Crystal record: In5BAs2Sb4 (P3m1)

This crystal was built from In5AlAs2Sb4 (P3m1; itself made from InSb by substitution) by replacing Al by B.

Method
Structure relaxed by r2SCAN in our DFT code. Relaxed separately: PBEsol (our DFT code) and the machine-learned potential PET-OMat-S.

Computing times, on virtual CPUs of a shared AMD EPYC server
Method | k-points | One run
r2SCAN (our DFT code) | 6×6×1 | 49 s on 1 CPU
PBEsol (our DFT code) | 6×6×1 | 24 s on 1 CPU
SCAN (GPAW) | 6×6×1 | not given
PET-OMat-S | n/a | under 1 s on 1 CPU
One run is the wall time to compute the 12-atom cell from scratch, at fixed geometry with those k-points, plus any analysis of its bands, orbitals and charges, which differs between methods.

A machine-learned potential finds that this structure, once disturbed, distorts and gains at least 106 meV per atom.

Structure
The crystal is trigonal (P3m1). Its primitive cell in POSCAR format:
In5BAs2Sb4
1.0
-2.2134 3.8337 0
-2.2134 -3.8337 0
0 0 21.6719
B As In Sb
1 2 5 4
Direct
0 0 0.4927
0.3333 0.6667 0.5189
0 0 0.3984
0 0 0
0.6667 0.3333 0.82
0.3333 0.6667 0.6401
0.6667 0.3333 0.3601
0.3333 0.6667 0.1797
0 0 0.8703
0.6667 0.3333 0.6908
0.6667 0.3333 0.2293
0.3333 0.6667 0.0498

B has 4 As at 2.04 to 2.62 Å.

Properties
Formation energy (eV/atom): r2SCAN gives 0.025, PBEsol gives 0.172, PET-OMat-S gives 0.135
Volume per atom (Å³): r2SCAN gives 30.65, PBEsol gives 30.11, PET-OMat-S gives 31.66
Highest TO phonon at Γ (cm⁻¹): r2SCAN gives 588, PBEsol gives 584, PET-OMat-S gives 561

It has no band gap in r2SCAN. The hybrid HSE06 in our DFT code has no result, as its electronic state failed the program's own checks. The hybrid HSE06 in the program VASP has no result, as it failed a test of convergence.

Stability
At 0 K, r2SCAN finds no imaginary vibration at the zone centre, though PBEsol finds it unstable against strain. In r2SCAN it is unstable against its elements.